Relaxed structures: Ti2GaC

In Ti2GaC, one C atom in 8 was replaced by O, P or Ge. All runs used one cell of 32 atoms, in which the atoms and the lattice relaxed.

O substituting for C in Ti2GaC (P63/mmc), 1 in 8, relaxed in r2SCAN:
{"group": "P-3m1", "cell": {"a": 6.126, "c": 13.282}, "sites": [["C", "1b", 0, 0, 0.5], ["C", "3e", 0, 0.5, 0], ["C", "3f", 0, 0.5, 0.5], ["Ga", "2d", "1/3", "2/3", 0.7508], ["Ga", "6i", 0.1648, 0.3296, 0.2496], ["O", "1a", 0, 0, 0], ["Ti", "2d", "1/3", "2/3", 0.0869], ["Ti", "2d", "1/3", "2/3", 0.4135], ["Ti", "6i", 0.1667, 0.3335, 0.5858], ["Ti", "6i", 0.1681, 0.3363, 0.9143]]}

O substituting for C in Ti2GaC (P63/mmc), 1 in 8, relaxed in PBEsol:
{"group": "P-3m1", "cell": {"a": 6.082, "c": 13.214}, "sites": [["C", "1b", 0, 0, 0.5], ["C", "3e", 0, 0.5, 0], ["C", "3f", 0, 0.5, 0.5], ["Ga", "2d", "1/3", "2/3", 0.7509], ["Ga", "6i", 0.1652, 0.3305, 0.2496], ["O", "1a", 0, 0, 0], ["Ti", "2d", "1/3", "2/3", 0.0867], ["Ti", "2d", "1/3", "2/3", 0.4137], ["Ti", "6i", 0.1667, 0.3335, 0.5857], ["Ti", "6i", 0.1677, 0.3354, 0.9146]]}

O substituting for C in Ti2GaC (P63/mmc), 1 in 8, relaxed in r2SCAN+D3(BJ):
{"group": "P-3m1", "cell": {"a": 6.093, "c": 13.205}, "sites": [["C", "1b", 0, 0, 0.5], ["C", "3e", 0, 0.5, 0], ["C", "3f", 0, 0.5, 0.5], ["Ga", "2d", "1/3", "2/3", 0.7508], ["Ga", "6i", 0.1648, 0.3297, 0.2496], ["O", "1a", 0, 0, 0], ["Ti", "2d", "1/3", "2/3", 0.0874], ["Ti", "2d", "1/3", "2/3", 0.413], ["Ti", "6i", 0.1667, 0.3335, 0.5863], ["Ti", "6i", 0.168, 0.3359, 0.9138]]}

O substituting for C in Ti2GaC (P63/mmc), 1 in 8, relaxed in HSE06:
{"group": "P-3m1", "cell": {"a": 6.096, "c": 13.294}, "sites": [["C", "1b", 0, 0, 0.5], ["C", "3e", 0, 0.5, 0], ["C", "3f", 0, 0.5, 0.5], ["Ga", "2d", "1/3", "2/3", 0.7508], ["Ga", "6i", 0.1652, 0.3303, 0.2496], ["O", "1a", 0, 0, 0], ["Ti", "2d", "1/3", "2/3", 0.0859], ["Ti", "2d", "1/3", "2/3", 0.4144], ["Ti", "6i", 0.1667, 0.3335, 0.5851], ["Ti", "6i", 0.1682, 0.3365, 0.9151]]}

P substituting for C in Ti2GaC (P63/mmc), 1 in 8, relaxed in r2SCAN:
{"group": "P-3m1", "cell": {"a": 6.222, "c": 13.353}, "sites": [["C", "1b", 0, 0, 0.5], ["C", "3e", 0, 0.5, 0], ["C", "3f", 0, 0.5, 0.5], ["Ga", "2d", "1/3", "2/3", 0.7437], ["Ga", "6i", 0.1702, 0.3404, 0.2513], ["P", "1a", 0, 0, 0], ["Ti", "2d", "1/3", "2/3", 0.0853], ["Ti", "2d", "1/3", "2/3", 0.4163], ["Ti", "6i", 0.1661, 0.3323, 0.5851], ["Ti", "6i", 0.1786, 0.3572, 0.9084]]}

P substituting for C in Ti2GaC (P63/mmc), 1 in 8, relaxed in PBEsol:
{"group": "P-3m1", "cell": {"a": 6.172, "c": 13.288}, "sites": [["C", "1b", 0, 0, 0.5], ["C", "3e", 0, 0.5, 0], ["C", "3f", 0, 0.5, 0.5], ["Ga", "2d", "1/3", "2/3", 0.7434], ["Ga", "6i", 0.1693, 0.3386, 0.2513], ["P", "1a", 0, 0, 0], ["Ti", "2d", "1/3", "2/3", 0.0852], ["Ti", "2d", "1/3", "2/3", 0.4161], ["Ti", "6i", 0.1662, 0.3324, 0.5849], ["Ti", "6i", 0.1788, 0.3576, 0.9085]]}

P substituting for C in Ti2GaC (P63/mmc), 1 in 8, relaxed in r2SCAN+D3(BJ):
{"group": "P-3m1", "cell": {"a": 6.187, "c": 13.268}, "sites": [["C", "1b", 0, 0, 0.5], ["C", "3e", 0, 0.5, 0], ["C", "3f", 0, 0.5, 0.5], ["Ga", "2d", "1/3", "2/3", 0.7436], ["Ga", "6i", 0.1701, 0.3403, 0.2513], ["P", "1a", 0, 0, 0], ["Ti", "2d", "1/3", "2/3", 0.0857], ["Ti", "2d", "1/3", "2/3", 0.4157], ["Ti", "6i", 0.1661, 0.3322, 0.5857], ["Ti", "6i", 0.1784, 0.3569, 0.9078]]}

P substituting for C in Ti2GaC (P63/mmc), 1 in 8, relaxed in HSE06:
{"group": "P-3m1", "cell": {"a": 6.188, "c": 13.377}, "sites": [["C", "1b", 0, 0, 0.5], ["C", "3e", 0, 0.5, 0], ["C", "3f", 0, 0.5, 0.5], ["Ga", "2d", "1/3", "2/3", 0.7437], ["Ga", "6i", 0.1691, 0.3382, 0.2513], ["P", "1a", 0, 0, 0], ["Ti", "2d", "1/3", "2/3", 0.0848], ["Ti", "2d", "1/3", "2/3", 0.4168], ["Ti", "6i", 0.1662, 0.3324, 0.5841], ["Ti", "6i", 0.1787, 0.3574, 0.9096]]}

Ge substituting for C in Ti2GaC (P63/mmc), 1 in 8, relaxed in r2SCAN:
{"group": "P-3m1", "cell": {"a": 6.248, "c": 13.39}, "sites": [["C", "1b", 0, 0, 0.5], ["C", "3e", 0, 0.5, 0], ["C", "3f", 0, 0.5, 0.5], ["Ga", "2d", "1/3", "2/3", 0.7409], ["Ga", "6i", 0.1715, 0.343, 0.2516], ["Ge", "1a", 0, 0, 0], ["Ti", "2d", "1/3", "2/3", 0.0841], ["Ti", "2d", "1/3", "2/3", 0.4169], ["Ti", "6i", 0.166, 0.3319, 0.5849], ["Ti", "6i", 0.1826, 0.3653, 0.9063]]}

Ge substituting for C in Ti2GaC (P63/mmc), 1 in 8, relaxed in PBEsol:
{"group": "P-3m1", "cell": {"a": 6.198, "c": 13.328}, "sites": [["C", "1b", 0, 0, 0.5], ["C", "3e", 0, 0.5, 0], ["C", "3f", 0, 0.5, 0.5], ["Ga", "2d", "1/3", "2/3", 0.7405], ["Ga", "6i", 0.1701, 0.3402, 0.2516], ["Ge", "1a", 0, 0, 0], ["Ti", "2d", "1/3", "2/3", 0.084], ["Ti", "2d", "1/3", "2/3", 0.4168], ["Ti", "6i", 0.166, 0.3321, 0.5846], ["Ti", "6i", 0.1831, 0.3662, 0.9064]]}

Ge substituting for C in Ti2GaC (P63/mmc), 1 in 8, relaxed in r2SCAN+D3(BJ):
{"group": "P-3m1", "cell": {"a": 6.213, "c": 13.305}, "sites": [["C", "1b", 0, 0, 0.5], ["C", "3e", 0, 0.5, 0], ["C", "3f", 0, 0.5, 0.5], ["Ga", "2d", "1/3", "2/3", 0.7408], ["Ga", "6i", 0.1714, 0.3427, 0.2515], ["Ge", "1a", 0, 0, 0], ["Ti", "2d", "1/3", "2/3", 0.0845], ["Ti", "2d", "1/3", "2/3", 0.4164], ["Ti", "6i", 0.1659, 0.3319, 0.5854], ["Ti", "6i", 0.1824, 0.3648, 0.9056]]}

Ge substituting for C in Ti2GaC (P63/mmc), 1 in 8, relaxed in HSE06:
{"group": "P-3m1", "cell": {"a": 6.215, "c": 13.423}, "sites": [["C", "1b", 0, 0, 0.5], ["C", "3e", 0, 0.5, 0], ["C", "3f", 0, 0.5, 0.5], ["Ga", "2d", "1/3", "2/3", 0.7407], ["Ga", "6i", 0.1698, 0.3397, 0.2516], ["Ge", "1a", 0, 0, 0], ["Ti", "2d", "1/3", "2/3", 0.0837], ["Ti", "2d", "1/3", "2/3", 0.4173], ["Ti", "6i", 0.166, 0.332, 0.5838], ["Ti", "6i", 0.1831, 0.3663, 0.9076]]}

Ge substituting for C in Ti2GaC (P63/mmc), 1 in 8, relaxed in HSE12:
{"group": "P-3m1", "cell": {"a": 6.203, "c": 13.404}, "sites": [["C", "1b", 0, 0, 0.5], ["C", "3e", 0, 0.5, 0], ["C", "3f", 0, 0.5, 0.5], ["Ga", "2d", "1/3", "2/3", 0.7407], ["Ga", "6i", 0.1697, 0.3395, 0.2516], ["Ge", "1a", 0, 0, 0], ["Ti", "2d", "1/3", "2/3", 0.0837], ["Ti", "2d", "1/3", "2/3", 0.4173], ["Ti", "6i", 0.166, 0.332, 0.5838], ["Ti", "6i", 0.1831, 0.3663, 0.9077]]}
